Computed properties of Ti2Co3Ir2Pt (C2/m)

Ti2Co3Ir2Pt was built from TiCo3 (Pm-3m) by making a 1 + 1 superlattice of Co and Ir (111) planes, then replacing 33.3% of the Ir by Pt in an ordered pattern.

How was it computed?
The geometry is from r2SCAN (our DFT code, 500 eV cutoff) under symmetry constraints. Values from the hybrid HSE06 (our DFT code) and PBEsol (our DFT code) follow a separate relaxation.

Computing times, on virtual CPUs of a shared AMD EPYC server
Method | k-points | One run
r2SCAN (our DFT code) | 9×9×9 | 2.7 min on 1 CPU
r2SCAN (VASP) | 9×9×9 | not given
PBEsol (our DFT code) | 9×9×9 | 93 s on 1 CPU
r2SCAN (our DFT code, second run) | 9×9×9 | 87 s on 1 CPU
HSE06 (our DFT code) | 7×7×7 | 1.9 min on 6 CPUs
PBEsol+DMFT (w2dynamics) | 8×8×8 | not given
One run is the wall time to compute the 8-atom cell from scratch, at fixed geometry with those k-points, plus any analysis of its bands, orbitals and charges, which differs between methods. DMFT's k-points and times are for primitive cells, which can have fewer atoms, and one run covers its bands and all the iterations of its loop.

The properties listed below are for a state with no moment on Co. HSE06 tends to make a metal's bands too wide and its moments too large, so a GGA is often nearer to measurement. The density of states is a broadened average over interpolated bands, and can be 20% or more from the value at the Fermi level itself.

Where are the atoms?
The crystal is monoclinic (C2/m). Its primitive cell in JSON:
{"lattice_angstrom": [[5.3068, 0.017, 0.0248], [-2.6387, 4.6043, -0.0248], [0.0297, 3.0637, 4.2463]], "species": ["Ti", "Ti", "Pt", "Co", "Co", "Co", "Ir", "Ir"], "fractional": [[0.0, 0.0, 0.0], [0.5, 0.0, 0.5], [0.5, 0.5, 0.0], [0.0, 0.5, 0.5], [0.0, 0.0, 0.5], [0.5, 0.5, 0.5], [0.5, 0.0, 0.0], [0.0, 0.5, 0.0]]}

What is known of its stability?
At 0 K, PBEsol finds no imaginary vibration at the zone centre. Its r2SCAN energy of mixing from Ti2Co3Ir3 and Ti2Co3Pt3 in the R-3m structure is +24 meV/atom.

What does the calculation predict?
Formation energy (eV/atom): r2SCAN gives −0.446, HSE06 gives −0.344, PBEsol gives −0.517
Volume per atom (Å³): r2SCAN gives 13.02, HSE06 gives 12.92, PBEsol gives 12.84
Bulk modulus (GPa): r2SCAN gives 268, HSE06 gives 269, PBEsol gives 273
Density of states within 0.4 eV of E_F (states/eV per atom): r2SCAN gives 0.86, HSE06 gives 0.35, PBEsol gives 1.03

It has no band gap in r2SCAN. It has none in HSE06 either. Dynamical mean-field theory (PBEsol+DMFT in w2dynamics; U = 7.3 eV and J = 0.88 eV on Co d; U = 3.7 eV and J = 0.57 eV on Ti d) describes the paramagnet at 600 K. Such results depend on U and J. The paramagnet is a Fermi liquid. It has a mass enhancement of 1.5 and no large unscreened d moment.